Computed properties of Mg3Bi2S2Cl8 (C2/m)

This crystal was built from Hg3Bi2S2Cl8 (C2/m) by replacing Hg by Mg.

The geometry is from r2SCAN+D3(BJ) (VASP, 450 eV cutoff) under symmetry constraints. Single-point runs followed with the hybrid HSE06@PBE (GPAW). Values from PBE+D3(BJ) (VASP) follow a separate relaxation.

Computing times, on virtual CPUs of a shared server
Method | k-points | One run
r2SCAN+D3(BJ) (VASP) | 4×4×3 | not given
r2SCAN+D3(BJ) (GPAW) | 4×4×3 | 25 min on 8 CPUs
PBE+D3(BJ) (VASP) | 4×4×3 | not given
r2SCAN+rVV10 (VASP) | 4×4×3 | not given
HSE06@PBE (GPAW) | 2×2×2 | 3.2 min on 4 CPUs
One run is the wall time to compute the 15-atom cell from scratch, at fixed geometry with those k-points, plus any analysis of its bands, orbitals and charges, which differs between methods.

A machine-learned potential finds that this structure, once disturbed, distorts and gains at least 5 meV per atom. Spin-orbit coupling is left out of the properties listed below, though the crystal holds Bi. The formation energy's elemental references include the S8 molecule. In r2SCAN+D3(BJ), the conduction edge lies off the points of symmetry and was only roughly located, which at times puts the electron mass 10% or more off.

data_Mg3Bi2S2Cl8
_symmetry_space_group_name_H-M 'C2/m'
_symmetry_Int_Tables_number 12
_cell_length_a 12.51
_cell_length_b 7.521
_cell_length_c 8.807
_cell_angle_alpha 90
_cell_angle_beta 118.6
_cell_angle_gamma 90
loop_
_atom_site_label
_atom_site_fract_x
_atom_site_fract_y
_atom_site_fract_z
S1 0.3777 0 0.1341
Cl1 0 0.235 0.5
Cl2 0.1802 0.2745 0.2583
Cl3 0.0765 0 0.8735
Mg1 0.25 0.25 0
Mg2 0 0.5 0
Bi1 0.1265 0 0.4195

Band gap (eV): r2SCAN+D3(BJ) gives 2.26, HSE06@PBE gives 3.00, PBE+D3(BJ) gives 1.94
Formation energy (eV/atom): r2SCAN+D3(BJ) gives −1.406, PBE+D3(BJ) gives −1.278
Volume per atom (Å³): r2SCAN+D3(BJ) gives 24.25, PBE+D3(BJ) gives 24.20
Harmonic-mean electron mass (m_e): r2SCAN+D3(BJ) gives 0.953, PBE+D3(BJ) gives 0.937

In r2SCAN+D3(BJ) the gap is indirect; the valence edge is mainly S p; the conduction edge is mainly Bi p.

At 0 K, the machine-learned potential PET-OMAD-S+D3(BJ) finds it unstable, with imaginary vibration at the zone centre (down to 47i cm⁻¹).